Relaxed structures from a DFT study of Cu on Zr's site in ZrO2 (P21/c)

They can include metastable forms and reference structures, such as a clean host or a free molecule. Learned potentials proposed many of the starting structures, and made any amorphous part.

A periodic cell (CuO48Zr23, charge -3), relaxed in r2SCAN:
72
Lattice="6.0144 -5.2253 -5.2696 6.0144 5.2253 -5.2696 3.4302 0 10.5104" pbc="T T T"
O 8.475 0.83 -7.055
Zr 10.314 -0.203 -6.829
Zr 7.339 2.399 -6.374
Zr 7.35 -2.867 -6.328
O 9.069 -1.713 -6.091
O 10.938 1.229 -5.327
O 6.215 3.919 -5.236
O 11.417 -1.278 -5.128
O 6.26 -1.245 -5.149
O 8.081 -3.42 -4.465
O 8.091 1.761 -4.443
Zr 9.784 -2.394 -4.19
Zr 9.862 2.829 -4.153
Zr 4.738 -2.471 -4.133
Zr 6.911 0.222 -3.753
Zr 12.054 0.217 -3.723
O 8.66 -0.842 -3.447
O 5.341 1.294 -2.775
O 10.472 1.347 -2.727
O 5.142 -3.777 -2.601
O 5.887 -1.333 -2.532
O 10.965 -1.333 -2.504
O 5.69 3.755 -2.451
O 2.56 0.876 -1.846
O 7.663 0.875 -1.812
O 12.789 0.86 -1.805
O 7.695 -4.329 -1.614
Zr 4.271 -0.248 -1.558
Zr 9.388 -0.219 -1.519
Zr 14.58 -0.189 -1.529
Zr 6.47 -2.886 -1.13
Zr 6.455 2.389 -1.109
O 3.085 -1.767 -0.839
O 8.218 -1.729 -0.809
O 8.201 3.455 -0.816
O 4.9 1.254 -0.128
O 10.039 1.274 -0.113
O 5.401 -1.266 0.098
O 10.544 -1.256 0.119
Cu 1.42 0.004 0.771
O 7.223 1.746 0.837
O 12.351 1.766 0.829
O 7.202 -3.435 0.897
Zr 8.964 -2.401 1.097
Zr 8.96 2.844 1.092
Zr 6.036 0.211 1.529
Zr 11.194 0.229 1.531
O 2.767 -0.908 1.845
O 12.911 -0.854 1.772
O 7.801 -0.844 1.799
O 7.79 4.368 1.811
O 9.664 -3.911 2.467
O 4.485 1.355 2.504
O 9.606 1.36 2.506
O 5.064 -1.356 2.745
O 10.087 -1.363 2.738
O 10.14 3.884 2.704
O 6.815 0.894 3.438
Zr 3.308 -0.205 3.695
Zr 8.533 -0.231 3.738
Zr 5.624 -2.816 4.167
Zr 5.628 2.4 4.155
O 7.311 -1.685 4.449
O 7.324 3.522 4.436
O 9.008 -3.794 4.981
O 4.08 1.289 5.145
O 9.195 1.27 5.128
O 4.505 -1.259 5.361
O 6.411 1.745 6.063
Zr 8.14 2.885 6.36
Zr 5.228 0.215 6.755
O 6.947 -0.893 7.057

A periodic cell (CuO48Zr23, charge -1), relaxed in r2SCAN:
72
Lattice="6.0144 -5.2253 -5.2696 6.0144 5.2253 -5.2696 3.4302 0 10.5104" pbc="T T T"
O 8.483 0.814 -7.055
Zr 10.333 -0.187 -6.841
Zr 7.391 -2.793 -6.391
Zr 7.356 2.364 -6.384
O 9.091 -1.736 -6.078
O 10.906 1.271 -5.322
O 6.258 -1.288 -5.161
O 11.428 -1.251 -5.132
O 6.298 3.939 -5.144
O 8.096 -3.439 -4.418
O 8.09 1.766 -4.431
Zr 9.86 -2.374 -4.168
Zr 9.819 2.845 -4.184
Zr 4.711 -2.442 -4.113
Zr 4.707 2.858 -4.112
Zr 6.921 0.204 -3.748
Zr 12.061 0.244 -3.73
O 8.677 -0.854 -3.465
O 5.339 1.288 -2.767
O 10.493 1.362 -2.729
O 5.147 -3.774 -2.621
O 5.87 -1.328 -2.54
O 10.998 -1.333 -2.511
O 5.706 3.762 -2.456
O 2.522 0.852 -1.797
O 7.661 0.854 -1.818
O 12.825 0.854 -1.789
O 7.623 -4.365 -1.625
Zr 14.556 -0.238 -1.568
Zr 4.271 -0.229 -1.545
Zr 9.397 -0.222 -1.531
Zr 6.464 -2.86 -1.13
Zr 6.479 2.392 -1.121
O 3.078 -1.773 -0.855
O 8.246 3.434 -0.88
O 8.227 -1.742 -0.827
O 4.903 1.275 -0.123
O 10.055 1.268 -0.121
O 10.556 -1.263 0.104
O 5.387 -1.249 0.094
Cu 1.23 0.174 0.815
O 7.217 1.766 0.84
O 12.374 1.757 0.806
O 7.19 -3.41 0.892
Zr 8.953 -2.39 1.087
Zr 8.97 2.833 1.069
Zr 6.035 0.221 1.525
Zr 11.206 0.223 1.514
O 2.637 -0.715 1.648
O 12.922 -0.863 1.771
O 7.786 -0.838 1.796
O 7.807 4.385 1.776
O 9.642 -3.877 2.5
O 9.61 1.35 2.495
O 4.482 1.376 2.522
O 4.894 -1.331 2.705
O 10.102 -1.342 2.724
O 10.125 3.873 2.721
O 6.781 0.84 3.473
Zr 8.529 -0.227 3.729
Zr 3.273 -0.147 3.69
Zr 5.605 -2.808 4.153
Zr 5.63 2.394 4.172
O 7.385 -1.795 4.402
O 7.405 3.456 4.427
O 9.323 -4.037 5.148
O 4.054 1.273 5.146
O 9.208 1.261 5.132
O 4.535 -1.257 5.36
O 6.381 1.758 6.099
Zr 5.205 0.213 6.772
O 6.947 -0.886 7.045

A periodic cell (CuO48Zr23, charge -1, atomic moments summing to 1.9 μB), relaxed in r2SCAN:
72
Lattice="6.0144 -5.2253 -5.2696 6.0144 5.2253 -5.2696 3.4302 0 10.5104" pbc="T T T"
O 8.533 0.884 -7.073
Zr 10.27 -0.228 -6.804
Zr 7.319 -2.885 -6.351
Zr 7.335 2.43 -6.365
O 9.056 -1.76 -6.061
O 10.921 1.267 -5.404
O 11.385 -1.284 -5.16
O 6.249 -1.236 -5.151
O 6.248 4.027 -5.162
O 8.017 -3.536 -4.428
O 8.087 1.755 -4.448
Zr 9.754 -2.439 -4.166
Zr 9.818 2.846 -4.175
Zr 12.053 0.206 -3.761
Zr 6.907 0.233 -3.746
O 8.632 -0.87 -3.456
O 5.382 -3.927 -2.768
O 10.475 1.343 -2.775
O 5.344 1.365 -2.754
O 5.83 -1.352 -2.526
O 10.955 -1.351 -2.531
O 5.858 3.885 -2.514
O 12.799 0.877 -1.861
O 7.703 -4.349 -1.788
O 2.53 0.869 -1.836
O 7.666 0.873 -1.821
Zr 4.248 -0.224 -1.543
Zr 9.4 -0.22 -1.541
Zr 14.576 -0.179 -1.543
Zr 6.474 -2.842 -1.138
Zr 6.485 2.398 -1.106
O 3.073 -1.744 -0.822
O 8.218 -1.744 -0.836
O 8.222 3.486 -0.818
O 4.909 1.261 -0.124
O 10.062 1.268 -0.13
O 5.4 -1.275 0.099
O 10.545 -1.265 0.106
O 7.245 -3.508 0.78
O 7.248 1.73 0.801
O 12.395 1.724 0.796
Zr 8.974 -2.399 1.082
Zr 8.972 2.846 1.096
Zr 6.055 0.22 1.506
Zr 11.204 0.222 1.525
O 2.676 -0.864 1.834
O 7.781 -0.887 1.802
O 12.917 -0.898 1.828
Cu 1.006 0.137 1.769
O 7.77 4.342 1.803
O 9.664 -3.903 2.439
O 4.492 1.334 2.5
O 9.634 1.348 2.5
O 4.978 -1.351 2.736
O 10.097 -1.358 2.737
O 10.119 3.885 2.719
O 6.825 0.899 3.411
Zr 3.418 -0.232 3.729
Zr 8.54 -0.223 3.726
Zr 5.644 2.403 4.143
Zr 5.632 -2.841 4.152
O 7.311 -1.69 4.443
O 7.35 3.53 4.44
O 9.05 -3.807 4.951
O 4.073 1.276 5.114
O 9.2 1.297 5.123
O 4.534 -1.269 5.367
O 6.414 1.743 6.042
Zr 8.161 -2.448 6.333
Zr 8.159 2.9 6.335
Zr 5.243 0.224 6.752
O 6.944 -0.897 7.062

A periodic cell (CuO48Zr23, charge +1), relaxed in r2SCAN:
72
Lattice="6.0144 -5.2253 -5.2696 6.0144 5.2253 -5.2696 3.4302 0 10.5104" pbc="T T T"
O 8.531 0.933 -7.059
Zr 10.311 -0.222 -6.858
Zr 7.388 -2.748 -6.431
Zr 7.365 2.425 -6.338
O 9.081 -1.706 -6.053
O 10.92 1.262 -5.355
O 6.231 -1.234 -5.175
O 11.43 -1.279 -5.136
O 6.224 4.035 -5.115
O 7.976 -3.32 -4.404
O 8.091 1.863 -4.338
Zr 9.844 -2.382 -4.159
Zr 9.94 2.665 -4.244
Zr 4.705 2.854 -4.109
Zr 12.119 0.163 -3.761
Zr 6.932 0.216 -3.745
O 8.71 -0.808 -3.491
O 5.355 1.272 -2.765
O 5.265 -3.806 -2.663
O 10.556 1.285 -2.743
O 5.877 -1.319 -2.557
O 11.009 -1.379 -2.529
O 5.657 3.725 -2.431
O 12.896 0.896 -1.887
O 7.697 -4.571 -1.828
O 7.67 0.821 -1.787
O 2.552 0.909 -1.803
Zr 14.574 -0.248 -1.584
Zr 4.28 -0.21 -1.535
Zr 9.411 -0.238 -1.546
Zr 6.467 -2.824 -1.195
Zr 6.504 2.384 -1.12
O 8.27 -1.853 -0.934
O 8.293 3.433 -0.857
O 3.012 -1.592 -0.615
O 4.908 1.253 -0.106
O 10.088 1.255 -0.13
O 5.464 -1.326 0.038
O 10.531 -1.285 0.104
O 7.286 -3.587 0.66
O 7.243 1.731 0.829
O 12.432 1.688 0.752
Cu 0.972 0.39 0.885
Zr 8.957 -2.42 1.058
Zr 8.996 2.792 1.079
Zr 6.058 0.218 1.495
Zr 11.197 0.223 1.523
O 7.742 -0.935 1.789
O 12.881 -0.892 1.81
O 7.828 4.319 1.786
O 1.884 -0.269 2.314
O 9.667 -3.875 2.46
O 4.443 1.306 2.512
O 9.61 1.338 2.501
O 4.774 -1.375 2.618
O 10.09 -1.316 2.716
O 10.147 3.868 2.74
O 6.766 0.828 3.427
Zr 8.535 -0.207 3.724
Zr 3.525 -0.236 3.837
Zr 5.668 -2.878 4.158
Zr 5.659 2.399 4.161
O 7.343 -1.734 4.436
O 7.377 3.481 4.431
O 9.235 -3.925 5.029
O 9.247 1.312 5.128
O 4.098 1.246 5.157
O 4.603 -1.285 5.368
O 6.424 1.712 6.067
Zr 8.144 -2.416 6.376
Zr 5.243 0.223 6.809
O 6.911 -0.963 7.144

A periodic cell (CuO48Zr23, charge +1, atomic moments summing to 1.9 μB), relaxed in r2SCAN:
72
Lattice="6.0144 -5.2253 -5.2696 6.0144 5.2253 -5.2696 3.4302 0 10.5104" pbc="T T T"
O 8.543 0.939 -7.063
Zr 10.306 -0.231 -6.86
Zr 7.369 -2.774 -6.41
Zr 7.356 2.439 -6.341
O 9.086 -1.712 -6.077
O 10.907 1.264 -5.364
O 11.434 -1.276 -5.158
O 6.239 -1.243 -5.164
O 6.22 4.003 -5.166
O 8.016 -3.367 -4.428
Cu 6.848 -4.848 -4.297
O 8.073 1.879 -4.319
Zr 9.83 -2.394 -4.176
Zr 9.932 2.658 -4.245
Zr 12.113 0.159 -3.766
Zr 6.926 0.218 -3.745
O 8.697 -0.817 -3.498
O 5.352 1.283 -2.764
O 5.33 -3.831 -2.675
O 10.54 1.276 -2.748
O 5.866 -1.316 -2.553
O 11.004 -1.383 -2.54
O 5.706 3.749 -2.461
O 12.884 0.89 -1.9
O 7.766 -4.519 -1.802
O 7.665 0.811 -1.78
O 2.55 0.906 -1.808
Zr 9.412 -0.242 -1.551
Zr 14.583 -0.234 -1.582
Zr 4.267 -0.205 -1.53
Zr 6.443 -2.787 -1.172
Zr 6.502 2.386 -1.126
O 8.27 -1.868 -0.941
O 8.296 3.446 -0.863
O 3.007 -1.586 -0.604
O 10.084 1.248 -0.129
O 4.913 1.26 -0.113
O 5.458 -1.316 0.045
O 10.526 -1.29 0.105
O 7.279 -3.585 0.663
O 7.242 1.741 0.828
O 12.43 1.682 0.754
Zr 8.959 -2.428 1.065
Zr 8.998 2.791 1.086
Zr 6.06 0.227 1.494
Zr 11.198 0.216 1.528
O 7.743 -0.934 1.783
O 12.896 -0.891 1.803
O 7.83 4.326 1.775
O 1.926 -0.168 2.385
O 9.672 -3.88 2.457
O 4.447 1.294 2.513
O 9.613 1.338 2.501
O 4.786 -1.389 2.622
O 10.09 -1.324 2.723
O 10.148 3.867 2.727
O 6.771 0.828 3.422
Zr 8.536 -0.216 3.726
Zr 3.584 -0.26 3.875
Zr 5.673 -2.896 4.157
Zr 5.659 2.401 4.156
O 7.323 -1.715 4.443
O 7.362 3.489 4.419
O 9.15 -3.882 5.007
O 9.248 1.297 5.122
O 4.108 1.243 5.168
O 4.621 -1.3 5.378
O 6.437 1.709 6.058
Zr 8.147 -2.429 6.365
Zr 8.146 2.857 6.376
Zr 5.255 0.223 6.813
O 6.91 -0.968 7.151

A periodic cell (CuO48Zr23, charge +3), relaxed in r2SCAN:
72
Lattice="6.0144 -5.2253 -5.2696 6.0144 5.2253 -5.2696 3.4302 0 10.5104" pbc="T T T"
O 8.664 1.013 -7.18
Zr 10.327 -0.283 -6.821
Zr 7.418 -2.795 -6.377
O 9.049 -1.626 -5.985
O 10.947 1.276 -5.364
O 6.375 3.851 -5.151
O 6.221 -1.304 -5.135
O 11.451 -1.268 -5.128
O 8.305 -3.584 -4.595
O 8.18 1.647 -4.556
Zr 9.911 2.597 -4.172
Zr 9.916 -2.366 -4.132
Zr 4.673 2.79 -4.055
Cu 6.87 -4.128 -3.684
Zr 6.965 0.159 -3.747
Zr 12.158 0.174 -3.738
O 8.646 -0.97 -3.361
O 5.375 1.225 -2.754
O 5.323 -3.895 -2.702
O 10.591 1.298 -2.741
O 5.839 -1.343 -2.522
O 11.039 -1.332 -2.483
O 5.727 3.732 -2.464
O 7.753 -4.201 -2.084
O 2.647 1.015 -1.912
O 7.772 0.954 -1.911
O 12.956 1.007 -1.9
Zr 9.42 -0.237 -1.51
Zr 14.586 -0.169 -1.542
Zr 4.307 -0.118 -1.535
Zr 6.502 -2.793 -1.092
Zr 6.549 2.388 -1.118
O 8.192 3.611 -0.829
O 8.156 -1.638 -0.715
O 2.683 -1.321 -0.327
O 4.98 1.281 -0.104
O 10.089 1.285 -0.143
O 5.261 -1.341 0.058
O 10.552 -1.292 0.122
O 7.374 -3.659 0.642
O 1.638 -0.895 0.651
O 12.452 1.632 0.687
O 7.321 1.652 0.767
Zr 8.975 -2.393 1.117
Zr 8.989 2.82 1.087
Zr 6.056 0.228 1.521
Zr 11.237 0.195 1.492
O 7.617 -1.07 1.924
O 12.86 -0.996 1.878
O 7.791 4.273 1.896
O 9.684 -3.905 2.531
O 4.512 1.348 2.542
O 9.641 1.288 2.474
O 4.59 -1.31 2.656
O 10.075 -1.333 2.74
O 10.113 3.848 2.763
O 6.858 0.93 3.357
Zr 8.508 -0.261 3.737
Zr 3.39 -0.084 3.844
Zr 10.713 2.249 4.048
Zr 5.615 -2.825 4.168
Zr 5.718 2.407 4.173
O 7.223 -1.593 4.594
O 7.485 3.53 4.551
O 9.24 1.235 5.111
O 9.31 -3.921 5.227
O 4.109 1.299 5.171
O 4.533 -1.255 5.384
O 6.48 1.61 6.015
Zr 8.051 -2.368 6.382
Zr 5.223 0.2 6.826
O 6.786 -1.1 7.359

A periodic cell (CuO48Zr23, charge -2, atomic moments summing to 1 μB), relaxed in r2SCAN:
72
Lattice="6.0144 -5.2253 -5.2696 6.0144 5.2253 -5.2696 3.4302 0 10.5104" pbc="T T T"
O 8.486 0.825 -7.059
Zr 10.328 -0.192 -6.836
Zr 7.382 -2.824 -6.363
Zr 7.344 2.383 -6.376
O 9.094 -1.727 -6.101
O 10.918 1.258 -5.326
O 6.265 -1.276 -5.157
O 6.244 3.902 -5.199
O 11.432 -1.256 -5.141
O 8.109 -3.399 -4.443
O 8.083 1.768 -4.434
Zr 9.824 -2.38 -4.183
Zr 9.826 2.856 -4.164
Zr 4.734 -2.462 -4.128
Zr 6.916 0.211 -3.751
Zr 12.058 0.236 -3.732
O 8.679 -0.828 -3.463
O 5.338 1.292 -2.772
O 10.483 1.364 -2.728
O 5.157 -3.779 -2.616
O 5.875 -1.333 -2.537
O 10.983 -1.329 -2.511
O 5.708 3.763 -2.463
O 2.533 0.854 -1.815
O 7.658 0.86 -1.813
O 12.814 0.858 -1.798
O 7.654 -4.349 -1.617
Zr 4.268 -0.238 -1.552
Zr 14.565 -0.221 -1.55
Zr 9.396 -0.216 -1.527
Zr 6.463 -2.867 -1.123
Zr 6.466 2.392 -1.119
O 8.236 3.436 -0.858
O 3.076 -1.766 -0.845
O 8.226 -1.737 -0.825
O 4.906 1.267 -0.13
O 10.053 1.271 -0.116
O 5.39 -1.253 0.097
O 10.552 -1.262 0.108
O 7.221 1.763 0.839
O 12.375 1.758 0.812
O 7.196 -3.415 0.895
Cu 1.212 0.141 0.892
Zr 8.962 -2.395 1.09
Zr 8.968 2.84 1.078
Zr 6.04 0.22 1.523
Zr 11.206 0.225 1.521
O 2.686 -0.792 1.736
O 12.923 -0.858 1.764
O 7.798 -0.836 1.79
O 7.802 4.383 1.781
O 9.652 -3.887 2.487
O 4.489 1.369 2.511
O 9.611 1.357 2.5
O 4.975 -1.342 2.725
O 10.103 -1.349 2.73
O 10.127 3.879 2.711
O 6.796 0.857 3.458
Zr 3.29 -0.178 3.681
Zr 8.535 -0.232 3.728
Zr 5.615 -2.813 4.155
Zr 5.624 2.395 4.16
O 7.373 -1.769 4.41
O 7.358 3.483 4.42
O 9.221 -3.97 5.109
O 4.06 1.278 5.144
O 9.2 1.25 5.127
O 4.53 -1.261 5.359
O 6.391 1.746 6.078
Zr 8.138 2.863 6.373
Zr 5.212 0.212 6.763
O 6.949 -0.893 7.044

A periodic cell (CuO48Zr23, atomic moments summing to 1 μB), relaxed in r2SCAN:
72
Lattice="6.0144 -5.2253 -5.2696 6.0144 5.2253 -5.2696 3.4302 0 10.5104" pbc="T T T"
O 8.53 0.922 -7.059
Zr 10.315 -0.227 -6.864
Zr 7.384 -2.782 -6.397
Zr 7.346 2.432 -6.344
O 9.089 -1.7 -6.092
O 10.917 1.261 -5.351
O 6.236 -1.238 -5.17
O 6.219 3.966 -5.176
O 11.438 -1.271 -5.149
O 8.036 -3.318 -4.444
O 8.083 1.872 -4.338
Zr 9.809 -2.391 -4.182
Zr 9.937 2.671 -4.249
Zr 12.109 0.162 -3.752
Zr 6.93 0.217 -3.747
O 8.712 -0.786 -3.495
O 5.355 1.274 -2.773
O 5.267 -3.804 -2.651
O 10.542 1.293 -2.744
O 5.889 -1.328 -2.558
O 10.999 -1.37 -2.527
O 5.67 3.725 -2.448
O 12.873 0.889 -1.877
O 7.704 -4.541 -1.752
O 7.665 0.821 -1.783
O 2.561 0.897 -1.817
Zr 14.583 -0.23 -1.566
Zr 4.287 -0.216 -1.547
Zr 9.41 -0.235 -1.544
Zr 6.475 -2.831 -1.188
Zr 6.504 2.392 -1.12
O 8.271 -1.843 -0.921
O 8.297 3.412 -0.827
O 3.024 -1.613 -0.641
O 4.916 1.253 -0.117
O 10.083 1.251 -0.124
O 5.461 -1.318 0.041
O 10.532 -1.284 0.11
O 7.269 -3.558 0.699
O 7.237 1.736 0.839
O 12.416 1.7 0.761
Cu 0.96 0.345 0.918
Zr 8.963 -2.419 1.07
Zr 8.993 2.799 1.089
Zr 6.053 0.225 1.497
Zr 11.201 0.219 1.529
O 7.746 -0.926 1.788
O 12.897 -0.879 1.787
O 7.827 4.332 1.789
O 1.951 -0.251 2.382
O 9.676 -3.887 2.458
O 4.458 1.313 2.513
O 9.61 1.336 2.506
O 4.772 -1.375 2.614
O 10.09 -1.328 2.723
O 10.15 3.869 2.722
O 6.774 0.834 3.425
Zr 8.535 -0.219 3.725
Zr 3.509 -0.237 3.839
Zr 5.659 -2.876 4.16
Zr 5.652 2.401 4.152
O 7.322 -1.718 4.433
O 7.349 3.496 4.42
O 9.164 -3.893 5.015
O 9.241 1.286 5.123
O 4.093 1.252 5.161
O 4.603 -1.286 5.37
O 6.43 1.71 6.053
Zr 8.161 -2.444 6.359
Zr 8.146 2.859 6.374
Zr 5.255 0.219 6.801
O 6.927 -0.961 7.129

A periodic cell (CuO48Zr23, charge +2, atomic moments summing to 0.9 μB), relaxed in r2SCAN:
72
Lattice="6.0144 -5.2253 -5.2696 6.0144 5.2253 -5.2696 3.4302 0 10.5104" pbc="T T T"
O 8.548 0.954 -7.066
Zr 10.312 -0.222 -6.863
Zr 7.386 -2.732 -6.443
Zr 7.375 2.435 -6.339
O 9.088 -1.712 -6.055
O 10.904 1.267 -5.365
O 11.425 -1.282 -5.151
O 6.23 -1.229 -5.173
O 6.207 4.075 -5.111
Cu 6.907 -4.811 -4.395
O 7.941 -3.332 -4.397
O 8.073 1.882 -4.32
Zr 9.847 -2.386 -4.157
Zr 9.931 2.657 -4.237
Zr 4.702 2.855 -4.112
Zr 12.116 0.159 -3.777
Zr 6.927 0.222 -3.742
O 8.703 -0.812 -3.502
O 5.347 1.292 -2.756
O 5.323 -3.824 -2.674
O 10.554 1.27 -2.749
O 5.853 -1.302 -2.555
O 11.009 -1.39 -2.545
O 5.726 3.764 -2.458
O 7.781 -4.531 -1.948
O 12.912 0.907 -1.924
O 7.67 0.816 -1.781
O 2.543 0.918 -1.799
Zr 9.412 -0.241 -1.555
Zr 4.259 -0.195 -1.52
Zr 6.433 -2.774 -1.183
Zr 6.5 2.38 -1.123
O 8.272 -1.886 -0.969
O 8.278 3.482 -0.873
O 2.988 -1.554 -0.569
O 4.905 1.263 -0.104
O 10.091 1.255 -0.136
O 5.456 -1.322 0.04
O 10.52 -1.293 0.098
O 7.3 -3.631 0.6
O 12.457 1.658 0.739
O 7.249 1.73 0.818
Zr 8.95 -2.433 1.048
Zr 9 2.78 1.083
Zr 6.061 0.222 1.489
Zr 11.196 0.217 1.515
O 7.731 -0.955 1.782
O 12.882 -0.906 1.827
O 7.823 4.305 1.777
O 1.897 -0.203 2.279
O 9.661 -3.869 2.454
O 4.429 1.285 2.509
O 9.616 1.336 2.497
O 4.793 -1.393 2.628
O 10.088 -1.309 2.711
O 10.141 3.867 2.743
O 6.76 0.82 3.422
Zr 8.533 -0.205 3.722
Zr 8.552 4.971 3.664
Zr 3.602 -0.274 3.874
Zr 5.685 -2.903 4.156
Zr 5.66 2.397 4.159
O 7.344 -1.731 4.449
O 7.376 3.479 4.428
O 9.227 -3.917 5.017
O 9.253 1.326 5.122
O 4.11 1.231 5.159
O 4.624 -1.304 5.38
O 6.432 1.706 6.065
Zr 8.134 -2.403 6.38
Zr 5.242 0.227 6.823
O 6.889 -0.979 7.17

A periodic cell (CuO48Zr23, charge -3), relaxed in r2SCAN:
72
Lattice="6.0144 -5.2253 -5.2696 6.0144 5.2253 -5.2696 3.4302 0 10.5104" pbc="T T T"
O 8.504 0.853 -7.068
Zr 10.337 -0.185 -6.849
Zr 7.351 2.433 -6.372
Zr 7.382 -2.848 -6.342
O 9.106 -1.711 -6.122
O 10.958 1.253 -5.355
O 6.23 3.93 -5.253
O 11.439 -1.253 -5.151
O 6.279 -1.229 -5.164
O 8.076 -3.352 -4.458
O 8.105 1.775 -4.457
Zr 4.767 -2.459 -4.156
Zr 9.791 -2.382 -4.204
Zr 9.865 2.86 -4.17
Zr 6.93 0.242 -3.763
Zr 12.072 0.238 -3.744
O 8.689 -0.804 -3.469
O 5.357 1.316 -2.783
O 10.493 1.369 -2.744
O 5.202 -3.785 -2.649
O 5.9 -1.321 -2.546
O 10.985 -1.317 -2.52
O 5.743 3.795 -2.484
O 2.562 0.876 -1.841
O 7.678 0.89 -1.82
O 12.811 0.875 -1.823
O 7.702 -4.333 -1.644
Zr 4.287 -0.231 -1.568
Zr 9.41 -0.199 -1.538
Zr 14.595 -0.182 -1.547
Zr 6.498 -2.871 -1.151
Zr 6.474 2.415 -1.127
O 3.103 -1.747 -0.849
O 8.245 -1.72 -0.834
O 8.229 3.466 -0.83
O 4.917 1.275 -0.144
O 10.064 1.288 -0.126
O 5.422 -1.243 0.082
O 10.565 -1.239 0.105
O 7.239 1.766 0.822
O 12.382 1.779 0.81
O 7.223 -3.415 0.878
Zr 8.987 -2.385 1.082
Zr 8.981 2.859 1.076
Cu 1.231 0.113 1.157
Zr 6.06 0.231 1.512
Zr 11.222 0.247 1.523
O 2.771 -0.904 1.837
O 7.828 -0.823 1.778
O 12.935 -0.84 1.759
O 7.807 4.385 1.79
O 9.683 -3.892 2.448
O 4.504 1.367 2.489
O 9.629 1.377 2.496
O 5.083 -1.336 2.73
O 10.114 -1.346 2.728
O 10.155 3.901 2.682
O 6.834 0.908 3.426
Zr 3.334 -0.198 3.676
Zr 8.555 -0.214 3.723
Zr 5.648 -2.802 4.148
Zr 5.643 2.416 4.141
O 7.345 -1.684 4.426
O 7.334 3.542 4.422
O 9.072 -3.816 4.976
O 4.096 1.302 5.126
O 9.209 1.279 5.117
O 4.531 -1.242 5.344
O 6.427 1.761 6.051
Zr 8.169 2.904 6.337
Zr 5.249 0.232 6.742
O 6.97 -0.879 7.04

A periodic cell (CuO96Zr47, charge -3), relaxed in r2SCAN:
144
Lattice="-4.2916 10.4506 -5.2504 -4.2916 -10.4506 -5.2504 -6.8758 0 10.5295" pbc="T T T"
O -8.887 -1.475 -7.708
O -6.918 -4.356 -7.078
O -6.914 0.876 -6.851
Zr -10.273 -0.204 -6.819
Zr -8.12 -2.841 -6.37
Zr -8.116 2.339 -6.383
O -6.378 -1.79 -6.062
O -6.372 3.496 -6.065
O -4.716 -9.037 -5.514
O -4.53 -3.957 -5.369
O -4.508 1.275 -5.355
O -4.529 6.475 -5.376
O -9.687 1.246 -5.301
O -9.185 -1.274 -5.115
O -7.358 -3.495 -4.41
O -7.396 1.797 -4.351
O -7.349 6.972 -4.424
Zr -10.76 -2.395 -4.158
Zr -5.623 -2.398 -4.157
Zr -5.632 2.817 -4.158
Zr -5.563 -7.703 -4.128
Zr -5.585 8.098 -4.141
Zr -8.508 -5.031 -3.721
Zr -3.389 -5.009 -3.735
Zr -8.539 0.222 -3.717
Zr -3.392 0.212 -3.739
Zr -8.526 5.447 -3.733
Zr -3.379 5.438 -3.742
O -6.79 -6.117 -3.43
O -11.94 -0.88 -3.437
O -6.798 -0.862 -3.45
O -6.799 4.363 -3.445
O -4.963 6.503 -2.766
O -10.101 -3.896 -2.74
O -4.96 -3.881 -2.741
O -10.115 1.341 -2.707
O -4.979 1.328 -2.744
O -5.146 -9.007 -2.601
O -4.424 -6.543 -2.52
O -9.623 -1.359 -2.501
O -4.482 -1.351 -2.513
O -9.623 3.872 -2.501
O -4.482 3.852 -2.519
O -7.777 -4.379 -1.791
O -2.623 -4.34 -1.81
O -7.803 0.838 -1.768
O -12.906 0.869 -1.815
O -2.662 0.86 -1.821
O -7.785 6.081 -1.795
Zr -6.029 -5.471 -1.534
Zr -11.2 -0.238 -1.508
Zr -6.051 -0.224 -1.521
Zr -6.043 4.997 -1.533
Zr -8.964 -2.853 -1.099
Zr -3.801 -2.827 -1.094
Zr -8.977 2.383 -1.079
Zr -3.802 2.389 -1.095
Zr -8.945 7.622 -1.089
O -7.229 -6.98 -0.81
O -12.365 -1.773 -0.823
O -7.228 -1.769 -0.826
O -2.125 -1.705 -0.812
O -7.236 3.464 -0.823
O -2.137 3.533 -0.809
O -7.236 8.705 -0.804
O -10.515 -3.994 -0.112
O -5.388 -3.96 -0.115
O -10.548 1.248 -0.089
O -5.404 1.263 -0.116
O -10.537 6.49 -0.1
O -5.389 6.482 -0.121
O -10.053 -6.513 0.133
O -4.917 -6.487 0.119
O -10.04 -1.285 0.12
O -4.921 -1.268 0.118
O -10.052 3.95 0.127
O -4.922 3.954 0.117
O -8.206 -8.705 0.829
O -13.362 -3.501 0.824
O -8.215 -3.491 0.835
Cu -14.067 -0.001 0.841
O -8.223 1.739 0.84
O -13.394 1.812 0.833
O -3.097 1.757 0.834
O -8.21 6.956 0.835
Zr -6.462 -7.628 1.109
Zr -11.613 -2.406 1.137
Zr -6.481 -2.404 1.106
Zr -11.689 2.807 1.109
Zr -6.486 2.82 1.103
Zr -9.396 -5.028 1.547
Zr -4.242 0.218 1.532
Zr -9.407 5.433 1.542
Zr -9.416 0.2 1.552
O -7.654 -6.096 1.812
O -7.649 -0.865 1.802
O -2.538 -0.867 1.795
O -7.663 4.348 1.809
O -12.799 4.392 1.817
O -12.684 -0.932 1.868
O -10.968 -3.903 2.535
O -5.811 -3.887 2.513
O -10.968 1.341 2.537
O -5.835 1.341 2.511
O -10.967 6.577 2.528
O -5.344 -1.36 2.744
O -5.337 3.866 2.748
O -10.467 9.107 2.728
O -10.493 -6.589 2.762
O -10.385 -1.367 2.766
O -10.489 3.879 2.768
O -8.636 -4.354 3.46
O -3.535 0.823 3.469
O -8.633 0.868 3.46
O -8.645 6.073 3.457
Zr -6.906 -5.452 3.743
Zr -12.16 -0.217 3.712
Zr -6.906 -0.225 3.731
Zr -6.914 4.993 3.736
Zr -12.073 -5.469 3.762
Zr -12.068 4.995 3.754
Zr -9.843 -8.105 4.219
Zr -9.833 -2.826 4.168
Zr -9.838 2.38 4.17
Zr -4.658 2.372 4.152
Zr -9.842 7.627 4.168
O -8.088 -6.959 4.428
O -8.079 -1.748 4.448
O -8.088 3.469 4.448
O -6.239 1.258 5.137
O -10.964 9.125 5.297
O -10.92 -6.473 5.384
O -10.931 -1.273 5.389
O -5.757 -1.273 5.368
O -10.907 3.947 5.389
O -9.075 -3.471 6.095
O -9.058 1.725 6.089
Zr -7.339 -2.387 6.371
Zr -7.33 2.817 6.375
Zr -5.09 0.213 6.779
O -8.524 -0.873 7.08
O -8.522 4.333 7.079
O -6.656 1.314 7.747
Zr -7.758 -0.2 9.017
